Relaxed structures: Cu2HgSnSe4

Shear strain was applied to Cu2HgSnSe4 between [100] and [001]. The strain is the decrease of the right angle between them, in hundredths of a radian. Only the atoms relaxed in the strained cells.

Cu2HgSnSe4 (I-42m), +1.5% shear strain between [100] and [001], relaxed in r2SCAN:
{"group": "C2", "cell": {"a": 12.816, "b": 5.864, "c": 5.864, "beta": 116.37}, "sites": [["Cu", "4c", 0.25, 0.9999, 0.7507], ["Hg", "2a", 0, 0.0052, 0], ["Se", "4c", 0.1414, 0.7408, 0.885], ["Se", "4c", 0.1421, 0.2557, 0.4006], ["Sn", "2b", 0, 0.5019, 0.5]]}

Cu2HgSnSe4 (I-42m), +1.5% shear strain between [100] and [001], relaxed in PBE:
{"group": "C2", "cell": {"a": 12.968, "b": 5.933, "c": 5.933, "beta": 116.37}, "sites": [["Cu", "4c", 0.25, 0.0005, 0.7504], ["Hg", "2a", 0, 0.0036, 0], ["Se", "4c", 0.1425, 0.7419, 0.8865], ["Se", "4c", 0.1429, 0.255, 0.3999], ["Sn", "2b", 0, 0.5016, 0.5]]}

Cu2HgSnSe4 (I-42m), +3% shear strain between [100] and [001], relaxed in r2SCAN:
{"group": "C2", "cell": {"a": 12.738, "b": 5.864, "c": 5.865, "beta": 115.68}, "sites": [["Cu", "4c", 0.2499, 0, 0.7514], ["Hg", "2a", 0, 0.0102, 0], ["Se", "4c", 0.1409, 0.7391, 0.8857], ["Se", "4c", 0.1424, 0.254, 0.4018], ["Sn", "2b", 0, 0.5037, 0.5]]}

Cu2HgSnSe4 (I-42m), +3% shear strain between [100] and [001], relaxed in PBE:
{"group": "C2", "cell": {"a": 12.889, "b": 5.933, "c": 5.934, "beta": 115.68}, "sites": [["Cu", "4c", 0.2499, 0.001, 0.7508], ["Hg", "2a", 0, 0.0073, 0], ["Se", "4c", 0.1422, 0.7403, 0.8868], ["Se", "4c", 0.1431, 0.2534, 0.4006], ["Sn", "2b", 0, 0.5032, 0.5]]}

Cu2HgSnSe4 (I-42m), +4.5% shear strain between [100] and [001], relaxed in r2SCAN:
{"group": "C2", "cell": {"a": 12.661, "b": 5.864, "c": 5.866, "beta": 114.99}, "sites": [["Cu", "4c", 0.2497, 0.0002, 0.752], ["Hg", "2a", 0, 0.015, 0], ["Se", "4c", 0.1405, 0.7373, 0.8863], ["Se", "4c", 0.1427, 0.2523, 0.4028], ["Sn", "2b", 0, 0.5055, 0.5]]}

Cu2HgSnSe4 (I-42m), +4.5% shear strain between [100] and [001], relaxed in PBE:
{"group": "C2", "cell": {"a": 12.811, "b": 5.933, "c": 5.935, "beta": 114.99}, "sites": [["Cu", "4c", 0.2498, 0.0015, 0.7512], ["Hg", "2a", 0, 0.011, 0], ["Se", "4c", 0.1419, 0.7387, 0.8872], ["Se", "4c", 0.1432, 0.2519, 0.4013], ["Sn", "2b", 0, 0.5048, 0.5]]}
